Relaxed structures: Ni3AgIn2

In Ni3AgIn2, one In atom in 12 (6-fold site) was replaced by Si or Zn. All runs used one cell of 36 atoms, in which the atoms and the lattice relaxed.

Ni3AgIn2 (P-6m2), relaxed in HSE06:
{"group": "P-6m2", "cell": {"a": 5.167, "c": 4.34}, "sites": [["Ag", "1f", "2/3", "1/3", 0.5], ["In", "1a", 0, 0, 0], ["In", "1d", "1/3", "2/3", 0.5], ["Ni", "3j", 0.0005, 0.5002, 0]]}

Ni3AgIn2 (P-6m2), relaxed in HISS:
{"group": "P-6m2", "cell": {"a": 5.148, "c": 4.322}, "sites": [["Ag", "1f", "2/3", "1/3", 0.5], ["In", "1a", 0, 0, 0], ["In", "1d", "1/3", "2/3", 0.5], ["Ni", "3j", 0.0019, 0.5009, 0]]}

Si substituting for In (6-fold site) in Ni3AgIn2 (P-6m2), 1 in 12, relaxed in r2SCAN:
{"group": "P-62m", "cell": {"a": 8.81, "c": 8.758}, "sites": [["Ag", "6i", 0, 0.3359, 0.2499], ["In", "1b", 0, 0, 0.5], ["In", "2c", "1/3", "2/3", 0], ["In", "2d", "1/3", "2/3", 0.5], ["In", "6i", 0, 0.6675, 0.2499], ["Ni", "3f", 0, 0.5002, 0], ["Ni", "3g", 0, 0.5, 0.5], ["Ni", "6j", 0.1566, 0.315, 0], ["Ni", "6k", 0.1654, 0.3331, 0.5], ["Si", "1a", 0, 0, 0]]}

Si substituting for In (6-fold site) in Ni3AgIn2 (P-6m2), 1 in 12, relaxed in PBEsol:
{"group": "P-62m", "cell": {"a": 8.768, "c": 8.704}, "sites": [["Ag", "6i", 0, 0.3357, 0.25], ["In", "1b", 0, 0, 0.5], ["In", "2c", "1/3", "2/3", 0], ["In", "2d", "1/3", "2/3", 0.5], ["In", "6i", 0, 0.6675, 0.2498], ["Ni", "3f", 0, 0.4997, 0], ["Ni", "3g", 0, 0.4997, 0.5], ["Ni", "6j", 0.1569, 0.3159, 0], ["Ni", "6k", 0.1652, 0.3331, 0.5], ["Si", "1a", 0, 0, 0]]}

Si substituting for In (6-fold site) in Ni3AgIn2 (P-6m2), 1 in 12, relaxed in HSE06:
{"group": "P-62m", "cell": {"a": 8.841, "c": 8.763}, "sites": [["Ag", "6i", 0, 0.3372, 0.2498], ["In", "1b", 0, 0, 0.5], ["In", "2c", "1/3", "2/3", 0], ["In", "2d", "1/3", "2/3", 0.5], ["In", "6i", 0, 0.6688, 0.2498], ["Ni", "3f", 0, 0.5024, 0], ["Ni", "3g", 0, 0.5015, 0.5], ["Ni", "6j", 0.1564, 0.3139, 0], ["Ni", "6k", 0.166, 0.333, 0.5], ["Si", "1a", 0, 0, 0]]}

Si substituting for In (6-fold site) in Ni3AgIn2 (P-6m2), 1 in 12, relaxed in HISS:
{"group": "P-62m", "cell": {"a": 8.805, "c": 8.731}, "sites": [["Ag", "6i", 0, 0.3378, 0.2498], ["In", "1b", 0, 0, 0.5], ["In", "2c", "1/3", "2/3", 0], ["In", "2d", "1/3", "2/3", 0.5], ["In", "6i", 0, 0.6693, 0.2497], ["Ni", "3f", 0, 0.5035, 0], ["Ni", "3g", 0, 0.5024, 0.5], ["Ni", "6j", 0.1566, 0.3137, 0], ["Ni", "6k", 0.1664, 0.3329, 0.5], ["Si", "1a", 0, 0, 0]]}

Zn substituting for In (6-fold site) in Ni3AgIn2 (P-6m2), 1 in 12, relaxed in r2SCAN:
{"group": "P-62m", "cell": {"a": 8.85, "c": 8.71}, "sites": [["Ag", "6i", 0, 0.6646, 0.2496], ["In", "1b", 0, 0, 0.5], ["In", "2c", "1/3", "2/3", 0], ["In", "2d", "1/3", "2/3", 0.5], ["In", "6i", 0, 0.3296, 0.25], ["Ni", "3f", 0, 0.4993, 0], ["Ni", "3g", 0, 0.4995, 0.5], ["Ni", "6j", 0.1614, 0.836, 0], ["Ni", "6k", 0.1651, 0.8318, 0.5], ["Zn", "1a", 0, 0, 0]]}

Zn substituting for In (6-fold site) in Ni3AgIn2 (P-6m2), 1 in 12, relaxed in PBEsol:
{"group": "P-62m", "cell": {"a": 8.805, "c": 8.661}, "sites": [["Ag", "6i", 0, 0.6647, 0.2496], ["In", "1b", 0, 0, 0.5], ["In", "2c", "1/3", "2/3", 0], ["In", "2d", "1/3", "2/3", 0.5], ["In", "6i", 0, 0.3299, 0.2499], ["Ni", "3f", 0, 0.4998, 0], ["Ni", "3g", 0, 0.4998, 0.5], ["Ni", "6j", 0.1613, 0.8358, 0], ["Ni", "6k", 0.1649, 0.8316, 0.5], ["Zn", "1a", 0, 0, 0]]}

Zn substituting for In (6-fold site) in Ni3AgIn2 (P-6m2), 1 in 12, relaxed in HSE06:
{"group": "P-62m", "cell": {"a": 8.901, "c": 8.695}, "sites": [["Ag", "6i", 0, 0.6635, 0.2495], ["In", "1b", 0, 0, 0.5], ["In", "2c", "1/3", "2/3", 0], ["In", "2d", "1/3", "2/3", 0.5], ["In", "6i", 0, 0.3285, 0.2503], ["Ni", "3f", 0, 0.4973, 0], ["Ni", "3g", 0, 0.4981, 0.5], ["Ni", "6j", 0.1629, 0.8361, 0], ["Ni", "6k", 0.1656, 0.8324, 0.5], ["Zn", "1a", 0, 0, 0]]}

Zn substituting for In (6-fold site) in Ni3AgIn2 (P-6m2), 1 in 12, relaxed in HISS:
{"group": "P-62m", "cell": {"a": 8.869, "c": 8.658}, "sites": [["Ag", "6i", 0, 0.6627, 0.2495], ["In", "1b", 0, 0, 0.5], ["In", "2c", "1/3", "2/3", 0], ["In", "2d", "1/3", "2/3", 0.5], ["In", "6i", 0, 0.3279, 0.2502], ["Ni", "3f", 0, 0.4963, 0], ["Ni", "3g", 0, 0.4971, 0.5], ["Ni", "6j", 0.1634, 0.8363, 0], ["Ni", "6k", 0.166, 0.8329, 0.5], ["Zn", "1a", 0, 0, 0]]}
